Magnetic moments of PrNi6Zn6 (Immm)

The starting structure is that of HoFe6Al6 (Immm), with Ho replaced by Pr, Fe replaced by Ni, and Al replaced by Zn.

VASP relaxed the atoms and the lattice in PBE, with PBE PAW potentials (Ni_pv, Zn, Pr_3), a 520 eV cutoff, Gaussian smearing of 0.1 eV and 6×6×6 k-points along the computed cell's own vectors. The spins are collinear and spin–orbit coupling is left out, so no moment has an orbital part. An atom's moment is the part within a sphere round it, so the atoms' moments needn't add up to the cell's.

Computing times, on virtual CPUs of a shared Intel Xeon server
Method | k-points | Work | Runs | Total CPU time
PBE (VASP) | 6×6×6 | 1 cell of 13 atoms, relaxed | 6 | 7.2 h
A total includes any relaxation, mostly from another method's geometry, and further runs for band edges, spin states, other properties or references, whose cells and meshes can differ.

The 4f electrons of Pr are frozen in the core, as in Pr³⁺, so no computed moment includes theirs. By Hund's rules the free ion has 3.2 μB, from spin and orbit together, and a crystal's field can lower that. The PBE formation energy is against the pure elements, each relaxed by the same method, and has no fitted corrections. In a test on known compounds, such values lay typically 0.05 eV per atom from measured enthalpies, and over 0.18 in one case of ten. It doesn't show whether the crystal is stable against other compounds.

The crystal is orthorhombic (Immm). Its 13-atom cell in fractional coordinates:
a, b, c = 6.523, 6.523, 6.523 Å; α, β, γ = 135.22°, 99.98°, 96.71°
Ni 0 0.5 0
Ni 0 0 0.5
Ni 0.5 0.5 0.5
Ni 0.5 0 0
Ni 0.7658 0.5 0.2658
Ni 0.2342 0.5 0.7342
Zn 0.3521 0.3521 0
Zn 0.6479 0.6479 0
Zn 0.3454 0 0.3454
Zn 0.6546 0 0.6546
Zn 0.7936 0.2936 0.5
Zn 0.2064 0.7064 0.5
Pr 0 0 0

Spin moments in μB, without the 4f electrons of Pr, in the same order of atoms:
PBE: 0.00 0.00 0.00 0.00 0.00 0.00 0.00 0.00 0.00 0.00 0.00 0.00 0.00

Property | Method and value
Net spin moment of the 13-atom cell, without the 4f electrons of Pr | PBE gives 0.00 μB
Formation energy | PBE gives −0.275 eV/atom
Volume | PBE gives 13.90 Å³ per atom

In PBE the state given has no atom with a moment of 0.1 μB or more, and no gap or one of under 0.1 eV. Its spins started with sizes of 1.5 μB on Ni. The crystal was first relaxed from a start with parallel spins, and two other patterns of signs were then tried at that geometry. Both ended with much the same moments as the first. An order that wasn't tried may lie lower. The relaxation kept the symmetry of the atoms and their starting spins. Any distortions of under 0.02 Å were then averaged out.